Relaxed structures: GaSb

Hydrostatic pressure was applied to GaSb. The atoms and the lattice relaxed at each pressure.

GaSb (I-4m2), relaxed in optB88-vdW (SIESTA):
{"group": "I-4m2", "cell": {"a": 5.622, "c": 3.209}, "sites": [["Ga", "2d", 0, 0.5, 0.75], ["Sb", "2a", 0, 0, 0]]}

GaSb (I-4m2), at 0.5 GPa, relaxed in r2SCAN (VASP):
{"group": "I-4m2", "cell": {"a": 5.452, "c": 3.124}, "sites": [["Ga", "2d", 0, 0.5, 0.75], ["Sb", "2a", 0, 0, 0]]}

GaSb (I-4m2), at 0.5 GPa, relaxed in PBEsol (Quantum ESPRESSO):
{"group": "I-4m2", "cell": {"a": 5.422, "c": 3.074}, "sites": [["Ga", "2d", 0, 0.5, 0.75], ["Sb", "2a", 0, 0, 0]]}

GaSb (I-4m2), at 0.5 GPa, relaxed in optB88-vdW (SIESTA):
{"group": "I-4m2", "cell": {"a": 5.604, "c": 3.197}, "sites": [["Ga", "2d", 0, 0.5, 0.75], ["Sb", "2a", 0, 0, 0]]}

GaSb (I-4m2), at 1 GPa, relaxed in r2SCAN (VASP):
{"group": "I-4m2", "cell": {"a": 5.44, "c": 3.115}, "sites": [["Ga", "2d", 0, 0.5, 0.75], ["Sb", "2a", 0, 0, 0]]}

GaSb (I-4m2), at 1 GPa, relaxed in PBEsol (Quantum ESPRESSO):
{"group": "I-4m2", "cell": {"a": 5.409, "c": 3.065}, "sites": [["Ga", "2d", 0, 0.5, 0.75], ["Sb", "2a", 0, 0, 0]]}

GaSb (I-4m2), at 1 GPa, relaxed in optB88-vdW (SIESTA):
{"group": "I-4m2", "cell": {"a": 5.587, "c": 3.185}, "sites": [["Ga", "2d", 0, 0.5, 0.75], ["Sb", "2a", 0, 0, 0]]}

GaSb (I-4m2), at 1.5 GPa, relaxed in r2SCAN (VASP):
{"group": "I-4m2", "cell": {"a": 5.427, "c": 3.106}, "sites": [["Ga", "2d", 0, 0.5, 0.75], ["Sb", "2a", 0, 0, 0]]}

GaSb (I-4m2), at 1.5 GPa, relaxed in PBEsol (Quantum ESPRESSO):
{"group": "I-4m2", "cell": {"a": 5.397, "c": 3.057}, "sites": [["Ga", "2d", 0, 0.5, 0.75], ["Sb", "2a", 0, 0, 0]]}

GaSb (I-4m2), at 1.5 GPa, relaxed in optB88-vdW (SIESTA):
{"group": "I-4m2", "cell": {"a": 5.571, "c": 3.173}, "sites": [["Ga", "2d", 0, 0.5, 0.75], ["Sb", "2a", 0, 0, 0]]}
